Relaxed structures: ZnSnSb2

In ZnSnSb2, one Zn atom in 10 was replaced by Mg, Pd or Pb. All runs used one cell of 40 atoms, in which the atoms and the lattice relaxed.

ZnSnSb2 (I-42d), relaxed in TPSSh (VASP):
{"group": "I-42d", "cell": {"a": 6.291, "c": 12.678}, "sites": [["Sb", "8d", 0.2242, 0.75, 0.125], ["Sn", "4b", 0, 0, 0.5], ["Zn", "4a", 0, 0, 0]]}

Mg substituting for Zn in ZnSnSb2 (I-42d), 1 in 10, relaxed in r2SCAN (our DFT code):
{"group": "I-4", "cell": {"a": 14.152, "c": 12.717}, "sites": [["Mg", "2c", 0, 0.5, 0.25], ["Sb", "8g", 0.0383, 0.1443, 0.8739], ["Sb", "8g", 0.0448, 0.6601, 0.6252], ["Sb", "8g", 0.057, 0.6466, 0.1183], ["Sb", "8g", 0.0612, 0.1552, 0.3758], ["Sb", "8g", 0.2415, 0.7455, 0.873], ["Sn", "2b", 0, 0, 0.5], ["Sn", "2d", 0, 0.5, 0.75], ["Sn", "8g", 0.0985, 0.8018, 0.2495], ["Sn", "8g", 0.101, 0.2985, 0.9977], ["Zn", "2a", 0, 0, 0], ["Zn", "8g", 0.1007, 0.7994, 0.7494], ["Zn", "8g", 0.1014, 0.2982, 0.5029]]}

Mg substituting for Zn in ZnSnSb2 (I-42d), 1 in 10, relaxed in PBEsol (our DFT code):
{"group": "I-4", "cell": {"a": 14.071, "c": 12.687}, "sites": [["Mg", "2c", 0, 0.5, 0.25], ["Sb", "8g", 0.0374, 0.1438, 0.8738], ["Sb", "8g", 0.0443, 0.661, 0.6254], ["Sb", "8g", 0.0577, 0.6462, 0.1173], ["Sb", "8g", 0.0622, 0.1556, 0.3759], ["Sb", "8g", 0.2409, 0.7451, 0.8727], ["Sn", "2b", 0, 0, 0.5], ["Sn", "2d", 0, 0.5, 0.75], ["Sn", "8g", 0.0982, 0.8018, 0.2494], ["Sn", "8g", 0.1012, 0.2984, 0.9973], ["Zn", "2a", 0, 0, 0], ["Zn", "8g", 0.1008, 0.7994, 0.7495], ["Zn", "8g", 0.1013, 0.2978, 0.5034]]}

Mg substituting for Zn in ZnSnSb2 (I-42d), 1 in 10, relaxed in HSE06 (VASP):
{"group": "I-4", "cell": {"a": 14.157, "c": 12.71}, "sites": [["Mg", "2c", 0, 0.5, 0.25], ["Sb", "8g", 0.0395, 0.1449, 0.8739], ["Sb", "8g", 0.0455, 0.6589, 0.6252], ["Sb", "8g", 0.0563, 0.6471, 0.1189], ["Sb", "8g", 0.0599, 0.1546, 0.3758], ["Sb", "8g", 0.2425, 0.7459, 0.8733], ["Sn", "2b", 0, 0, 0.5], ["Sn", "2d", 0, 0.5, 0.75], ["Sn", "8g", 0.0987, 0.8017, 0.2496], ["Sn", "8g", 0.1008, 0.2986, 0.9979], ["Zn", "2a", 0, 0, 0], ["Zn", "8g", 0.1008, 0.7994, 0.7496], ["Zn", "8g", 0.101, 0.2983, 0.5027]]}

Mg substituting for Zn in ZnSnSb2 (I-42d), 1 in 10, relaxed in TPSSh (VASP):
{"group": "I-4", "cell": {"a": 14.117, "c": 12.72}, "sites": [["Mg", "2c", 0, 0.5, 0.25], ["Sb", "8g", 0.0383, 0.1443, 0.8739], ["Sb", "8g", 0.0449, 0.66, 0.6253], ["Sb", "8g", 0.0569, 0.6466, 0.1182], ["Sb", "8g", 0.0612, 0.1551, 0.3758], ["Sb", "8g", 0.2417, 0.7454, 0.873], ["Sn", "2b", 0, 0, 0.5], ["Sn", "2d", 0, 0.5, 0.75], ["Sn", "8g", 0.0983, 0.8018, 0.2495], ["Sn", "8g", 0.1011, 0.2984, 0.9976], ["Zn", "2a", 0, 0, 0], ["Zn", "8g", 0.1008, 0.7993, 0.7496], ["Zn", "8g", 0.1012, 0.2982, 0.5029]]}

Pd substituting for Zn in ZnSnSb2 (I-42d), 1 in 10, relaxed in r2SCAN (our DFT code):
{"group": "I-4", "cell": {"a": 14.109, "c": 12.632}, "sites": [["Pd", "2c", 0, 0.5, 0.25], ["Sb", "8g", 0.0388, 0.1447, 0.8741], ["Sb", "8g", 0.0454, 0.6603, 0.6249], ["Sb", "8g", 0.0555, 0.635, 0.1275], ["Sb", "8g", 0.0601, 0.156, 0.3751], ["Sb", "8g", 0.2401, 0.7459, 0.8758], ["Sn", "2b", 0, 0, 0.5], ["Sn", "2d", 0, 0.5, 0.75], ["Sn", "8g", 0.0977, 0.2997, 0.0002], ["Sn", "8g", 0.1001, 0.7986, 0.2488], ["Zn", "2a", 0, 0, 0], ["Zn", "8g", 0.0998, 0.3005, 0.5006], ["Zn", "8g", 0.1009, 0.8004, 0.7496]]}

Pd substituting for Zn in ZnSnSb2 (I-42d), 1 in 10, relaxed in PBEsol (our DFT code):
{"group": "I-4", "cell": {"a": 14.019, "c": 12.567}, "sites": [["Pd", "2c", 0, 0.5, 0.25], ["Sb", "8g", 0.0379, 0.1442, 0.8738], ["Sb", "8g", 0.045, 0.661, 0.6249], ["Sb", "8g", 0.0561, 0.6338, 0.1272], ["Sb", "8g", 0.0609, 0.1565, 0.3752], ["Sb", "8g", 0.2396, 0.7458, 0.8756], ["Sn", "2b", 0, 0, 0.5], ["Sn", "2d", 0, 0.5, 0.75], ["Sn", "8g", 0.0974, 0.2997, 0.0001], ["Sn", "8g", 0.0999, 0.7984, 0.2485], ["Zn", "2a", 0, 0, 0], ["Zn", "8g", 0.1, 0.3002, 0.5011], ["Zn", "8g", 0.1011, 0.8004, 0.7495]]}

Pb substituting for Zn in ZnSnSb2 (I-42d), 1 in 10, spin-polarized, relaxed in r2SCAN (our DFT code):
{"group": "I-4", "cell": {"a": 14.239, "c": 12.805}, "sites": [["Pb", "2c", 0, 0.5, 0.25], ["Sb", "8g", 0.0377, 0.1432, 0.8733], ["Sb", "8g", 0.045, 0.6604, 0.6268], ["Sb", "8g", 0.0607, 0.6557, 0.1088], ["Sb", "8g", 0.0625, 0.1545, 0.3757], ["Sb", "8g", 0.2412, 0.7449, 0.8728], ["Sn", "2b", 0, 0, 0.5], ["Sn", "2d", 0, 0.5, 0.75], ["Sn", "8g", 0.0982, 0.8041, 0.2516], ["Sn", "8g", 0.1039, 0.2969, 0.9946], ["Zn", "2a", 0, 0, 0], ["Zn", "8g", 0.0989, 0.2937, 0.5059], ["Zn", "8g", 0.1005, 0.7993, 0.7503]]}

Pb substituting for Zn in ZnSnSb2 (I-42d), 1 in 10, spin-polarized, relaxed in PBEsol (our DFT code):
{"group": "I-4", "cell": {"a": 14.147, "c": 12.734}, "sites": [["Pb", "2c", 0, 0.5, 0.25], ["Sb", "8g", 0.0372, 0.1427, 0.8735], ["Sb", "8g", 0.0447, 0.6614, 0.6271], ["Sb", "8g", 0.0611, 0.6549, 0.1085], ["Sb", "8g", 0.0634, 0.1545, 0.3755], ["Sb", "8g", 0.2398, 0.7445, 0.8734], ["Sn", "2b", 0, 0, 0.5], ["Sn", "2d", 0, 0.5, 0.75], ["Sn", "8g", 0.0986, 0.8039, 0.2521], ["Sn", "8g", 0.1042, 0.297, 0.9944], ["Zn", "2a", 0, 0, 0], ["Zn", "8g", 0.0982, 0.2935, 0.5055], ["Zn", "8g", 0.1003, 0.7994, 0.7507]]}

Pb substituting for Zn in ZnSnSb2 (I-42d), 1 in 10, spin-polarized, relaxed in HSE06 (VASP):
{"group": "I-4", "cell": {"a": 14.242, "c": 12.801}, "sites": [["Pb", "2c", 0, 0.5, 0.25], ["Sb", "8g", 0.0386, 0.1439, 0.8732], ["Sb", "8g", 0.0456, 0.6589, 0.6266], ["Sb", "8g", 0.0597, 0.6564, 0.1103], ["Sb", "8g", 0.0612, 0.1541, 0.3758], ["Sb", "8g", 0.2423, 0.7455, 0.8732], ["Sn", "2b", 0, 0, 0.5], ["Sn", "2d", 0, 0.5, 0.75], ["Sn", "8g", 0.0984, 0.8042, 0.2518], ["Sn", "8g", 0.1034, 0.2969, 0.9948], ["Zn", "2a", 0, 0, 0], ["Zn", "8g", 0.099, 0.2945, 0.5055], ["Zn", "8g", 0.1008, 0.7992, 0.7501]]}

Pb substituting for Zn in ZnSnSb2 (I-42d), 1 in 10, spin-polarized, relaxed in TPSSh (VASP):
{"group": "I-4", "cell": {"a": 14.197, "c": 12.817}, "sites": [["Pb", "2c", 0, 0.5, 0.25], ["Sb", "8g", 0.0378, 0.1431, 0.8733], ["Sb", "8g", 0.0451, 0.6603, 0.627], ["Sb", "8g", 0.0606, 0.6559, 0.1086], ["Sb", "8g", 0.0626, 0.1543, 0.3756], ["Sb", "8g", 0.2412, 0.7449, 0.8732], ["Sn", "2b", 0, 0, 0.5], ["Sn", "2d", 0, 0.5, 0.75], ["Sn", "8g", 0.0982, 0.8039, 0.2517], ["Sn", "8g", 0.104, 0.2969, 0.9945], ["Zn", "2a", 0, 0, 0], ["Zn", "8g", 0.0983, 0.2935, 0.5058], ["Zn", "8g", 0.1005, 0.7991, 0.7506]]}
